Computed properties of Cu5AuIn2 (I4/mmm)

Cu5AuIn2 was built from Pd5AuIn2 (I4/mmm) by replacing Pd by Cu.

Method
The geometry is from r2SCAN (our DFT code, 500 eV cutoff) under symmetry constraints. Values from PBEsol (our DFT code), the machine-learned potential PET-OMAD-S and optB88-vdW (VASP) follow a separate relaxation.

Computing times, on virtual CPUs of a shared AMD EPYC server
Method | k-points | One run
r2SCAN (our DFT code) | 9×9×9 | 68 s on 1 CPU
PBEsol (our DFT code) | 9×9×9 | 50 s on 1 CPU
optB88-vdW (VASP) | 9×9×9 | not given
OFR2 (VASP) | 9×9×9 | not given
r2SCAN+SOC (our DFT code) | 9×9×9 | 98 s on 2 CPUs
HSE06 (our DFT code) | 7×7×7 | 34 s on 8 CPUs
PET-OMAD-S | n/a | under 1 s on 1 CPU
One run is the wall time to compute the 8-atom cell from scratch, at fixed geometry with those k-points, plus any analysis of its bands, orbitals and charges, which differs between methods.

The density of states is a broadened average over interpolated bands, and can be 20% or more from the value at the Fermi level itself.

Structure
The crystal is tetragonal (I4/mmm). Its primitive cell in POSCAR format:
Cu5AuIn2
1.0
-2.8446 2.8446 3.6238
2.8446 -2.8446 3.6238
2.8446 2.8446 -3.6238
Cu In Au
5 2 1
Direct
0 0 0
0.5 0.5 0.5
0.5 0 0
0 0 0.5
0 0.5 0
0.5 0 0.5
0 0.5 0.5
0.5 0.5 0

Properties
Formation energy (eV/atom): r2SCAN gives −0.003, PBEsol gives −0.001, PET-OMAD-S gives 0.002, optB88-vdW gives 0.026
Volume per atom (Å³): r2SCAN gives 14.66, PBEsol gives 14.41, PET-OMAD-S gives 14.41, optB88-vdW gives 15.23
Bulk modulus (GPa): PBEsol gives 135, PET-OMAD-S gives 120
Density of states at E_F (states/eV per atom): r2SCAN gives 0.27, PBEsol gives 0.28, optB88-vdW gives 0.28
Highest phonon at Γ (cm⁻¹): PBEsol gives 220, PET-OMAD-S gives 218

It has no band gap in r2SCAN. It has none in HSE06 either.

Stability
At 0 K, PBEsol finds it unstable, with imaginary vibration at the zone centre (down to 38i cm⁻¹).